Relaxed structures: CrRu2Co

One point defect at a time was put into CrRu2Co: Cr vacancy; B interstitial. The perfect cell has 32 atoms. Its lattice was held, and the atoms relaxed.

CrRu2Co (P4/mmm), spin-polarized, relaxed in r2SCAN (doubtful):
{"group": "P4/mmm", "cell": {"a": 3.773, "c": 3.593}, "sites": [["Co", "1c", 0.5, 0.5, 0], ["Cr", "1a", 0, 0, 0], ["Ru", "2e", 0, 0.5, 0.5]]}

CrRu2Co (P4/mmm), spin-polarized, relaxed in PBEsol:
{"group": "P4/mmm", "cell": {"a": 3.673, "c": 3.567}, "sites": [["Co", "1c", 0.5, 0.5, 0], ["Cr", "1a", 0, 0, 0], ["Ru", "2e", 0, 0.5, 0.5]]}

A neutral Cr vacancy in CrRu2Co (P4/mmm), 32-atom cell, spin-polarized, relaxed in r2SCAN (doubtful):
{"group": "I4/mmm", "cell": {"a": 7.546, "c": 14.372}, "sites": [["Co", "8f", 0.25, 0.25, 0.25], ["Co", "8h", 0.2469, 0.2469, 0.5], ["Cr", "2b", 0, 0, 0.5], ["Cr", "4c", 0, 0.5, 0], ["Cr", "4d", 0, 0.5, 0.25], ["Cr", "4e", 0, 0, 0.2496], ["Ru", "16n", 0, 0.2461, 0.1207], ["Ru", "16n", 0, 0.2485, 0.3763]]}

A neutral Cr vacancy in CrRu2Co (P4/mmm), 32-atom cell, spin-polarized, relaxed in PBEsol:
{"group": "I4/mmm", "cell": {"a": 7.346, "c": 14.267}, "sites": [["Co", "8f", 0.25, 0.25, 0.25], ["Co", "8h", 0.2447, 0.2447, 0.5], ["Cr", "2b", 0, 0, 0.5], ["Cr", "4c", 0, 0.5, 0], ["Cr", "4d", 0, 0.5, 0.25], ["Cr", "4e", 0, 0, 0.2472], ["Ru", "16n", 0, 0.2487, 0.3745], ["Ru", "16n", 0, 0.2497, 0.1235]]}

A neutral B interstitial in CrRu2Co (P4/mmm), 32-atom cell, spin-polarized, relaxed in r2SCAN (doubtful):
{"group": "Immm", "cell": {"a": 7.546, "b": 7.546, "c": 14.372}, "sites": [["B", "2d", 0, 0.5, 0], ["Co", "4g", 0, 0.2387, 0], ["Co", "4h", 0, 0.2541, 0.5], ["Co", "8l", 0, 0.2481, 0.2508], ["Cr", "4e", 0.2489, 0.5, 0.5], ["Cr", "4f", 0.2242, 0, 0.5], ["Cr", "8m", 0.2469, 0, 0.2479], ["Ru", "4i", 0, 0, 0.1243], ["Ru", "4i", 0, 0, 0.3732], ["Ru", "4j", 0, 0.5, 0.1369], ["Ru", "4j", 0, 0.5, 0.3745], ["Ru", "16o", 0.249, 0.2508, 0.3743]]}

A neutral B interstitial in CrRu2Co (P4/mmm), 32-atom cell, spin-polarized, relaxed in PBEsol:
{"group": "Immm", "cell": {"a": 7.346, "b": 7.346, "c": 14.267}, "sites": [["B", "2d", 0, 0.5, 0], ["Co", "4g", 0, 0.236, 0], ["Co", "4h", 0, 0.2529, 0.5], ["Co", "8l", 0, 0.2447, 0.2504], ["Cr", "4e", 0.2467, 0, 0], ["Cr", "4f", 0.2223, 0, 0.5], ["Cr", "8m", 0.2475, 0, 0.2485], ["Ru", "4i", 0, 0, 0.1238], ["Ru", "4i", 0, 0, 0.3747], ["Ru", "4j", 0, 0.5, 0.1391], ["Ru", "4j", 0, 0.5, 0.3733], ["Ru", "16o", 0.2492, 0.2518, 0.3741]]}
